Relaxed structures: BeZn3S2Se2

Films of BeZn3S2Se2 with (11-20) faces were cut to different thicknesses. Each has the bulk's composition, and bare surfaces. Indices refer to the conventional cell of the ordered crystal (R3m). The in-plane lattice was held at the bulk's, and all atoms relaxed.

BeZn3S2Se2 (R3m), relaxed in r2SCAN+D3(BJ)-ATM:
{"group": "R3m", "cell": {"a": 3.806, "c": 37.354}, "sites": [["Be", "3a", 0, 0, 0.7462], ["S", "3a", 0, 0, 0.6904], ["S", "3a", 0, 0, 0.9409], ["Se", "3a", 0, 0, 0.1884], ["Se", "3a", 0, 0, 0.4314], ["Zn", "3a", 0, 0, 0.0029], ["Zn", "3a", 0, 0, 0.2534], ["Zn", "3a", 0, 0, 0.4964]]}

The (11-20) surface of BeZn3S2Se2 (R3m), 3.8 Å film, relaxed in HSE06:
16
Lattice="12.7513 0.0015 0 -1.1553 6.5444 0 0 0 14.899" pbc="T T F"
Se 6.478 4.739 6.158
S 0.8 1.374 6.406
S 10.031 3.004 6.373
Se 2.774 6.358 6.527
Be 2.671 1.478 7.142
Zn 12.182 3.045 7.115
Zn 8.691 4.705 7.092
Zn 5.078 6.389 7.205
Zn 5.656 3.117 7.694
Zn 9.268 1.433 7.807
Be 2.094 4.75 7.757
Zn 11.604 6.317 7.784
Se 3.352 3.085 8.372
S 0.222 4.647 8.493
S 9.454 6.276 8.526
Se 7.056 1.467 8.741

The (11-20) surface of BeZn3S2Se2 (R3m), 3.8 Å film, relaxed in PBEsol:
16
Lattice="12.6132 0 0 -1.1435 6.4779 0 0 0 14.899" pbc="T T F"
Se 6.411 4.684 6.155
S 0.779 1.37 6.4
S 9.918 2.975 6.366
Se 2.756 6.29 6.495
Zn 12.038 3.017 7.135
Zn 8.595 4.655 7.11
Be 2.647 1.46 7.153
Zn 5.03 6.319 7.212
Zn 5.601 3.08 7.687
Be 2.075 4.699 7.746
Zn 9.167 1.416 7.789
Zn 11.467 6.256 7.764
Se 3.327 3.051 8.404
S 0.207 4.609 8.499
S 9.346 6.214 8.533
Se 6.983 1.445 8.744

The (11-20) surface of BeZn3S2Se2 (R3m), 3.8 Å film, relaxed in r2SCAN:
16
Lattice="12.6899 -0.0003 0 -1.1506 6.5181 0 0 0 14.899" pbc="T T F"
Se 6.451 4.718 6.163
S 0.783 1.375 6.411
S 9.978 2.992 6.375
Se 2.774 6.329 6.515
Be 2.662 1.47 7.143
Zn 12.111 3.03 7.129
Zn 8.648 4.682 7.102
Zn 5.06 6.363 7.206
Zn 5.636 3.104 7.693
Zn 9.223 1.423 7.797
Be 2.087 4.729 7.756
Zn 11.535 6.289 7.77
Se 3.349 3.07 8.384
S 0.207 4.634 8.488
S 9.403 6.251 8.524
Se 7.026 1.459 8.736

The (11-20) surface of BeZn3S2Se2 (R3m), 3.8 Å film, relaxed in r2SCAN+D3(BJ)-ATM:
16
Lattice="12.644 0.0007 0 -1.146 6.4919 0 0 0 14.899" pbc="T T F"
Se 6.428 4.701 6.155
S 0.779 1.369 6.401
S 9.941 2.979 6.365
Se 2.764 6.299 6.505
Be 2.653 1.463 7.14
Zn 12.067 3.022 7.128
Zn 8.617 4.666 7.102
Zn 5.044 6.34 7.208
Zn 5.617 3.095 7.691
Zn 9.19 1.42 7.797
Be 2.08 4.709 7.759
Zn 11.494 6.268 7.771
Se 3.337 3.053 8.394
S 0.206 4.615 8.498
S 9.368 6.225 8.534
Se 7.001 1.455 8.744

The (11-20) surface of BeZn3S2Se2 (R3m), 5.7 Å film, relaxed in HSE06:
24
Lattice="12.7513 0.0015 0 -1.1553 6.5444 0 0 0 16.798" pbc="T T F"
Se 6.388 4.498 6.211
S 0.764 1.284 6.413
S 9.999 2.917 6.375
Se 2.659 6.184 6.487
Zn -0.542 3.092 6.823
Zn 8.692 4.729 6.812
Zn 5.019 6.356 6.791
Be 2.684 1.434 6.968
Zn 0.169 0.141 8.399
Se 7.061 1.376 8.399
Zn 9.499 1.817 8.399
Se 3.34 2.989 8.399
Zn 5.801 3.474 8.399
S 0.167 4.631 8.399
Be 2.22 5.053 8.399
S 9.435 6.258 8.399
Be 2.684 1.434 9.83
Zn -0.542 3.092 9.975
Zn 8.692 4.729 9.986
Zn 5.019 6.356 10.007
Se 2.659 6.184 10.311
S 0.764 1.284 10.385
S 9.999 2.917 10.423
Se 6.388 4.498 10.587

The (11-20) surface of BeZn3S2Se2 (R3m), 5.7 Å film, relaxed in PBEsol:
24
Lattice="12.6132 0 0 -1.1435 6.4779 0 0 0 16.798" pbc="T T F"
Se 6.323 4.445 6.219
S 0.739 1.264 6.416
S 9.878 2.88 6.379
Se 2.634 6.108 6.478
Zn 4.966 6.277 6.841
Zn 12.06 3.046 6.873
Zn 8.596 4.673 6.864
Be 2.658 1.417 6.986
Zn 0.173 0.158 8.399
Se 6.993 1.379 8.399
Zn 9.404 1.817 8.399
Se 3.319 2.973 8.399
Zn 5.751 3.467 8.399
S 0.157 4.596 8.399
Be 2.208 5.006 8.399
S 9.339 6.213 8.399
Be 2.658 1.417 9.812
Zn 12.06 3.046 9.925
Zn 8.596 4.673 9.934
Zn 4.966 6.277 9.957
Se 2.634 6.108 10.32
S 0.739 1.264 10.382
S 9.878 2.88 10.419
Se 6.323 4.445 10.579

The (11-20) surface of BeZn3S2Se2 (R3m), 5.7 Å film, relaxed in r2SCAN:
24
Lattice="12.6899 -0.0003 0 -1.1506 6.5181 0 0 0 16.798" pbc="T T F"
Se 6.362 4.48 6.219
S 0.744 1.28 6.418
S 9.944 2.904 6.382
Se 2.66 6.155 6.477
Zn 8.647 4.703 6.841
Zn 5.001 6.323 6.816
Zn 12.137 3.073 6.852
Be 2.674 1.427 6.958
Zn 0.162 0.148 8.399
Se 7.032 1.375 8.399
Zn 9.454 1.815 8.399
Se 3.337 2.974 8.399
Zn 5.781 3.469 8.399
S 0.154 4.62 8.399
Be 2.215 5.031 8.399
S 9.387 6.239 8.399
Be 2.674 1.427 9.84
Zn 12.137 3.073 9.946
Zn 8.647 4.703 9.957
Zn 5.001 6.323 9.982
Se 2.66 6.155 10.321
S 0.744 1.28 10.38
S 9.944 2.904 10.416
Se 6.362 4.48 10.579

The (11-20) surface of BeZn3S2Se2 (R3m), 5.7 Å film, relaxed in r2SCAN+D3(BJ)-ATM:
24
Lattice="12.644 0.0007 0 -1.146 6.4919 0 0 0 16.798" pbc="T T F"
Se 6.338 4.458 6.217
S 0.74 1.272 6.415
S 9.906 2.89 6.378
Se 2.65 6.125 6.476
Zn 8.616 4.687 6.842
Zn 4.985 6.3 6.817
Zn 12.094 3.065 6.852
Be 2.666 1.421 6.958
Zn 0.162 0.152 8.399
Se 7.008 1.373 8.399
Zn 9.422 1.813 8.399
Se 3.325 2.962 8.399
Zn 5.76 3.46 8.399
S 0.154 4.603 8.399
Be 2.211 5.009 8.399
S 9.354 6.217 8.399
Be 2.666 1.421 9.84
Zn 12.094 3.065 9.946
Zn 8.616 4.687 9.956
Zn 4.985 6.3 9.981
Se 2.65 6.125 10.322
S 0.74 1.272 10.383
S 9.906 2.89 10.42
Se 6.338 4.458 10.581

The (11-20) surface of BeZn3S2Se2 (R3m), 7.6 Å film, relaxed in HSE06:
32
Lattice="12.7513 0.0015 0 -1.1553 6.5444 0 0 0 18.697" pbc="T T F"
Se 6.395 4.512 6.093
S 0.766 1.292 6.376
S 10.006 2.921 6.35
Se 2.649 6.166 6.53
Zn 12.199 3.063 6.915
Zn 8.658 4.687 6.87
Zn 5.009 6.289 6.874
Be 2.659 1.405 7.031
Zn 5.752 3.391 8.164
Zn 0.138 0.08 8.253
Zn 9.454 1.745 8.263
Se 7.027 1.33 8.447
Se 3.32 2.952 8.422
Be 2.21 4.992 8.369
S 9.421 6.219 8.411
S 0.153 4.596 8.466
S 0.731 1.324 10.231
Se 6.449 4.602 10.25
Be 2.787 1.72 10.328
S 9.999 2.947 10.286
Se 2.743 6.224 10.275
Zn -0.44 3.352 10.444
Zn 8.876 5.017 10.434
Zn 6.33 0.119 10.533
Be 2.081 4.678 11.666
Zn 9.236 1.415 11.827
Zn 5.587 3.017 11.823
Zn 11.621 6.335 11.782
Se 3.226 2.893 12.167
S 0.188 4.564 12.321
S 9.428 6.193 12.347
Se 6.973 1.24 12.604

The (11-20) surface of BeZn3S2Se2 (R3m), 7.6 Å film, relaxed in PBEsol:
32
Lattice="12.6132 0 0 -1.1435 6.4779 0 0 0 18.697" pbc="T T F"
Se 6.333 4.462 6.108
S 0.738 1.27 6.391
S 9.886 2.882 6.368
Se 2.625 6.089 6.523
Zn 8.56 4.626 6.929
Zn 4.958 6.207 6.928
Zn 12.048 3.013 6.974
Be 2.629 1.383 7.056
Zn 5.7 3.377 8.173
Zn 0.135 0.091 8.269
Zn 9.356 1.738 8.281
Se 3.297 2.929 8.434
Be 2.198 4.946 8.376
S 9.318 6.165 8.427
Se 6.954 1.327 8.462
S 0.144 4.557 8.478
S 0.715 1.319 10.219
Se 6.383 4.566 10.235
Be 2.77 1.707 10.321
S 9.89 2.926 10.27
Se 2.725 6.168 10.263
Zn -0.437 3.33 10.428
Zn 8.785 4.977 10.416
Zn 6.272 0.138 10.524
Be 2.057 4.622 11.641
Zn 11.476 6.252 11.723
Zn 9.132 1.387 11.768
Zn 5.53 2.968 11.769
Se 3.197 2.85 12.174
S 0.166 4.509 12.306
S 9.314 6.121 12.329
Se 6.904 1.224 12.589

The (11-20) surface of BeZn3S2Se2 (R3m), 7.6 Å film, relaxed in r2SCAN:
32
Lattice="12.6899 -0.0003 0 -1.1506 6.5181 0 0 0 18.697" pbc="T T F"
Se 6.372 4.495 6.107
S 0.744 1.285 6.388
S 9.95 2.906 6.364
Se 2.65 6.136 6.516
Zn 12.124 3.039 6.947
Zn 8.615 4.659 6.902
Zn 4.992 6.255 6.896
Be 2.649 1.398 7.022
Zn 5.733 3.387 8.172
Zn 0.13 0.085 8.262
Zn 9.408 1.741 8.273
Se 6.995 1.328 8.448
Se 3.317 2.939 8.419
Be 2.204 4.971 8.362
S 9.372 6.198 8.417
S 0.141 4.582 8.468
S 0.716 1.323 10.229
Se 6.42 4.587 10.249
Be 2.78 1.712 10.335
S 9.947 2.939 10.28
Se 2.742 6.198 10.278
Zn -0.445 3.344 10.435
Zn 8.833 5 10.424
Zn 6.308 0.128 10.525
Be 2.074 4.657 11.675
Zn 11.549 6.298 11.75
Zn 9.19 1.4 11.795
Zn 5.567 2.996 11.801
Se 3.225 2.877 12.181
S 0.168 4.544 12.309
S 9.374 6.165 12.333
Se 6.947 1.235 12.59

The (11-20) surface of BeZn3S2Se2 (R3m), 7.6 Å film, relaxed in r2SCAN+D3(BJ)-ATM:
32
Lattice="12.644 0.0007 0 -1.146 6.4919 0 0 0 18.697" pbc="T T F"
Se 6.348 4.474 6.105
S 0.74 1.277 6.386
S 9.912 2.892 6.363
Se 2.639 6.106 6.519
Zn 8.583 4.643 6.907
Zn 4.975 6.231 6.904
Be 2.64 1.391 7.026
Zn 12.081 3.029 6.953
Zn 5.712 3.377 8.172
Zn 0.13 0.087 8.263
Zn 9.375 1.737 8.275
Se 3.305 2.926 8.424
Be 2.199 4.95 8.366
S 9.338 6.174 8.422
Se 6.971 1.325 8.455
S 0.141 4.564 8.474
S 0.714 1.318 10.223
Se 6.398 4.571 10.242
Be 2.772 1.704 10.331
S 9.911 2.928 10.275
Se 2.732 6.172 10.273
Zn -0.443 3.333 10.434
Zn 8.802 4.983 10.422
Zn 6.285 0.131 10.525
Be 2.067 4.637 11.671
Zn 11.508 6.275 11.744
Zn 9.156 1.397 11.79
Zn 5.548 2.985 11.793
Se 3.212 2.861 12.178
S 0.167 4.523 12.311
S 9.339 6.138 12.334
Se 6.921 1.228 12.592

The (11-20) surface of BeZn3S2Se2 (R3m), 9.5 Å film, relaxed in HSE06:
40
Lattice="12.7513 0.0015 0 -1.1553 6.5444 0 0 0 20.596" pbc="T T F"
Se 6.38 4.454 6.102
S 9.997 2.898 6.349
S 0.759 1.269 6.406
Se 2.628 6.142 6.536
Zn 8.65 4.667 6.836
Zn 4.995 6.256 6.794
Zn 12.188 3.049 6.879
Be 2.654 1.387 7.048
Zn 5.739 3.38 8.215
Zn 0.141 0.085 8.318
Se 7.033 1.322 8.318
Zn 9.457 1.743 8.293
Se 3.307 2.938 8.447
S 0.149 4.592 8.417
Be 2.205 4.987 8.402
S 9.421 6.214 8.367
Zn 6.301 0.094 10.298
S 0.722 1.294 10.298
Be 2.794 1.684 10.298
S 9.988 2.922 10.298
Zn -0.455 3.338 10.298
Se 6.418 4.552 10.298
Zn 8.848 4.994 10.298
Se 2.717 6.178 10.298
Se 3.307 2.938 12.149
S 0.149 4.592 12.179
Be 2.205 4.987 12.194
S 9.421 6.214 12.229
Zn 0.141 0.085 12.278
Se 7.033 1.322 12.278
Zn 9.457 1.743 12.303
Zn 5.739 3.38 12.381
Be 2.654 1.387 13.548
Zn 12.188 3.049 13.717
Zn 8.65 4.667 13.76
Zn 4.995 6.256 13.802
Se 2.628 6.142 14.06
S 0.759 1.269 14.19
S 9.997 2.898 14.247
Se 6.38 4.454 14.494

The (11-20) surface of BeZn3S2Se2 (R3m), 9.5 Å film, relaxed in PBEsol:
40
Lattice="12.6132 0 0 -1.1435 6.4779 0 0 0 20.596" pbc="T T F"
Se 6.316 4.404 6.127
S 0.731 1.244 6.431
S 9.877 2.858 6.375
Se 2.603 6.064 6.542
Zn 12.04 2.998 6.95
Zn 8.552 4.609 6.908
Zn 4.942 6.174 6.854
Be 2.622 1.365 7.081
Zn 5.688 3.361 8.231
Zn 0.138 0.092 8.343
Se 6.958 1.315 8.338
Zn 9.357 1.733 8.317
S 0.14 4.553 8.437
Be 2.189 4.936 8.416
S 9.317 6.161 8.393
Se 3.286 2.917 8.46
Zn 6.238 0.101 10.298
S 0.709 1.285 10.298
Be 2.774 1.676 10.298
S 9.876 2.895 10.298
Zn -0.453 3.309 10.298
Se 6.353 4.51 10.298
Zn 8.757 4.949 10.298
Se 2.692 6.122 10.298
Se 3.286 2.917 12.136
S 0.14 4.553 12.159
Be 2.189 4.936 12.18
S 9.317 6.161 12.203
Zn 0.138 0.092 12.253
Se 6.958 1.315 12.258
Zn 9.357 1.733 12.279
Zn 5.688 3.361 12.365
Be 2.622 1.365 13.515
Zn 12.04 2.998 13.646
Zn 8.552 4.609 13.688
Zn 4.942 6.174 13.742
Se 2.603 6.064 14.054
S 0.731 1.244 14.165
S 9.877 2.858 14.221
Se 6.316 4.404 14.469

The (11-20) surface of BeZn3S2Se2 (R3m), 9.5 Å film, relaxed in r2SCAN:
40
Lattice="12.6899 -0.0003 0 -1.1506 6.5181 0 0 0 20.596" pbc="T T F"
Se 6.356 4.437 6.118
S 0.733 1.259 6.422
S 9.941 2.882 6.366
Se 2.629 6.112 6.528
Zn 4.977 6.222 6.822
Zn 12.115 3.025 6.92
Zn 8.606 4.641 6.875
Be 2.64 1.377 7.042
Zn 5.72 3.373 8.223
Zn 0.134 0.088 8.331
Se 7 1.318 8.327
Zn 9.411 1.737 8.306
Se 3.302 2.925 8.442
S 0.14 4.578 8.426
Be 2.2 4.966 8.401
S 9.372 6.192 8.381
Zn 6.277 0.097 10.298
S 0.711 1.292 10.298
Be 2.785 1.684 10.298
S 9.938 2.911 10.298
Zn -0.455 3.327 10.298
Se 6.39 4.536 10.298
Zn 8.806 4.974 10.298
Se 2.711 6.161 10.298
Se 3.302 2.925 12.154
S 0.14 4.578 12.17
Be 2.2 4.966 12.195
S 9.372 6.192 12.215
Zn 0.134 0.088 12.265
Se 7 1.318 12.269
Zn 9.411 1.737 12.29
Zn 5.72 3.373 12.373
Be 2.64 1.377 13.554
Zn 12.115 3.025 13.676
Zn 8.606 4.641 13.721
Zn 4.977 6.222 13.774
Se 2.629 6.112 14.068
S 0.733 1.259 14.174
S 9.941 2.882 14.23
Se 6.356 4.437 14.478

The (11-20) surface of BeZn3S2Se2 (R3m), 9.5 Å film, relaxed in r2SCAN+D3(BJ)-ATM:
40
Lattice="12.644 0.0007 0 -1.146 6.4919 0 0 0 20.596" pbc="T T F"
Se 6.33 4.417 6.12
S 0.733 1.252 6.424
S 9.904 2.869 6.368
Se 2.618 6.083 6.531
Zn 4.96 6.201 6.828
Zn 12.073 3.016 6.924
Zn 8.574 4.624 6.881
Be 2.634 1.373 7.046
Zn 5.7 3.362 8.228
Zn 0.132 0.09 8.336
Se 6.976 1.314 8.334
Zn 9.378 1.733 8.311
S 0.138 4.561 8.432
Be 2.193 4.944 8.405
S 9.336 6.168 8.386
Se 3.294 2.913 8.45
Zn 6.254 0.098 10.298
S 0.705 1.286 10.298
Be 2.776 1.673 10.298
S 9.901 2.9 10.298
Zn -0.456 3.314 10.298
Se 6.367 4.518 10.298
Zn 8.774 4.956 10.298
Se 2.705 6.131 10.298
Se 3.294 2.913 12.146
S 0.138 4.561 12.164
Be 2.193 4.944 12.191
S 9.336 6.168 12.21
Zn 0.132 0.09 12.26
Se 6.976 1.314 12.262
Zn 9.378 1.733 12.285
Zn 5.7 3.362 12.368
Be 2.634 1.373 13.55
Zn 12.073 3.016 13.672
Zn 8.574 4.624 13.715
Zn 4.96 6.201 13.768
Se 2.618 6.083 14.065
S 0.733 1.252 14.172
S 9.904 2.869 14.228
Se 6.33 4.417 14.476
